Magnetic moments of Ca4Mn6MoO16 (Fmm2)

The starting structure is that of Ca4Al6WO16 (I-43m), with Al replaced by Mn, and W replaced by Mo.

Method
VASP relaxed the atoms and the lattice in PBE+U, with PBE PAW potentials (O, Ca_pv, Mn_pv, Mo_pv), a 520 eV cutoff, Gaussian smearing of 0.05 eV, U = 3.9 eV on Mn d, U = 4.38 eV on Mo d and 4×4×4 k-points along the computed cell's own vectors. r2SCAN was run once at that geometry, with no U, from the same starting spins. The spins are collinear and spin–orbit coupling is left out, so no moment has an orbital part. An atom's moment is the part within a sphere round it, so the atoms' moments needn't add up to the cell's. In a test, such moments on V to Ni lay typically 0.2 to 0.4 μB from measured ordered moments. In a test, a search of spin orders like the one below ended with antiparallel spins for three in four known antiferromagnets, and with parallel ones for seven in eight ferromagnets.

Computing times, on virtual CPUs of a shared server
Method | k-points | Work | Runs | Total CPU time
PBE+U (VASP) | 4×4×4 | 1 cell of 27 atoms, relaxed | 6 | 6.7 h
r2SCAN (VASP) | 4×4×4 | 1 cell of 27 atoms, fixed geometry | 1 | 3.4 h
A total includes any relaxation, mostly from another method's geometry, and further runs for band edges, spin states, other properties or references, whose cells and meshes can differ.

The relaxed crystal lies within 0.1 Å of the higher symmetry I-43m. In a test of crystals so near a higher symmetry, about one in twenty had stopped over 1 meV per atom short of its minimum. The PBE+U formation energy is against the pure elements, each relaxed by the same method but with no U on Mn or Mo. It includes the fitted corrections of Wang et al. (2021) that the Materials Project uses: −0.687 eV for each O, −1.668 eV for each Mn and −3.202 eV for each Mo. In a test on known compounds, such values lay typically 0.05 eV per atom from measured enthalpies, and over 0.18 in one case of ten. It doesn't show whether the crystal is stable against other compounds.

Results
Property | Method and value
Net spin moment of the 27-atom cell | PBE+U gives 0.00 μB, r2SCAN gives 0.00 μB
Formation energy | PBE+U gives −2.355 eV/atom
Volume | PBE+U gives 16.04 Å³ per atom

In PBE+U the state given has antiparallel spins that cancel, and a gap at the computed k-points. Its spins started with sizes of 5 μB on Mn. The crystal was first relaxed from a start with parallel spins, and two other patterns of signs were then tried at that geometry. The lower lay 30 meV per atom of Mn below the first state, so it was relaxed in its turn and is the one given. The first had parallel spins, with a net moment of 24.00 μB for this cell. An order that wasn't tried may lie lower. The relaxation kept the symmetry of the atoms and their starting spins. Any distortions of under 0.02 Å were then averaged out. The crystal started in the space group I-43m and ended in Fmm2. That change may belong to this one state at 0 K, and need not be seen in a sample.

Structure
The crystal is orthorhombic (Fmm2). Its 27-atom cell in fractional coordinates:
a, b, c = 8.26, 8.251, 8.251 Å; α, β, γ = 109.25°, 109.56°, 109.56°
O 0.6197 0.3268 0.3268
O 0.7086 0.7074 0.3805
O 0.7086 0.3805 0.7074
O 0.6722 0.9998 0.2924
O 0.6722 0.2924 0.9998
O 0.3278 0.6202 0.3277
O 0.2914 0.9988 0.672
O 0 0.6719 0.2924
O 0 0.2924 0.6719
O 0.2914 0.672 0.9988
O 0.3278 0.3277 0.6202
O 0.7871 0.7886 0.7886
O 0 0.0008 0.2139
O 0.2129 0.0016 0.0016
O 0 0.2139 0.0008
O 0.3803 0.7071 0.7071
Ca 0 0.9992 0.4791
Ca 0 0.4791 0.9992
Ca 0.5237 0.5222 0.5222
Ca 0.4763 0.9984 0.9984
Mn 0.5 0.2508 0.7508
Mn 0.7502 0.2496 0.4989
Mn 0.7502 0.4989 0.2496
Mn 0.2498 0.4994 0.7486
Mn 0.2498 0.7486 0.4994
Mn 0.5 0.7508 0.2508
Mo 0 0.0012 0.0012

Spin moments in μB, in the same order of atoms:
PBE+U: 0.00 −0.03 0.03 0.00 0.00 0.00 0.03 0.00 0.00 −0.03 0.00 0.00 0.00 0.00 0.00 0.00 0.00 0.00 0.00 0.00 3.72 3.71 −3.71 −3.71 3.71 −3.72 0.00
r2SCAN: 0.00 −0.09 0.09 0.00 0.00 0.00 0.09 0.00 0.00 −0.09 0.00 0.00 0.00 0.00 0.00 0.00 0.00 0.00 0.00 0.00 3.54 3.52 −3.52 −3.52 3.52 −3.54 0.00